Relaxed structures: Fe4Co

Shear strain was applied to Fe4Co between [100] and [010]. The strain is the decrease of the right angle between them, in hundredths of a radian. Indices refer to the conventional cell of the ordered crystal (Fmmm). On the cubic axes of the simpler crystal in which Fe and Co aren't told apart, [010] is of the type <110> and [100] is of the type <100>. Only the atoms relaxed in the strained cells.

Fe4Co (Fmmm), +2.25% shear strain between [100] and [010], spin-polarized, relaxed in PBEsol (VASP):
{"group": "C2/m", "cell": {"a": 2.784, "b": 19.789, "c": 2.395, "beta": 124.24}, "sites": [["Co", "2a", 0, 0, 0], ["Fe", "4g", 0, 0.1999, 0], ["Fe", "4g", 0, 0.4005, 0]]}

Fe4Co (Fmmm), +4.5% shear strain between [100] and [010], spin-polarized, relaxed in PBEsol (VASP):
{"group": "C2/m", "cell": {"a": 2.784, "b": 19.789, "c": 2.369, "beta": 123.37}, "sites": [["Co", "2a", 0, 0, 0], ["Fe", "4g", 0, 0.1999, 0], ["Fe", "4g", 0, 0.4005, 0]]}

Fe4Co (Fmmm), +6.75% shear strain between [100] and [010], spin-polarized, relaxed in PBEsol (VASP):
{"group": "C2/m", "cell": {"a": 2.785, "b": 19.789, "c": 2.344, "beta": 122.5}, "sites": [["Co", "2a", 0, 0, 0], ["Fe", "4g", 0, 0.1999, 0], ["Fe", "4g", 0, 0.4004, 0]]}
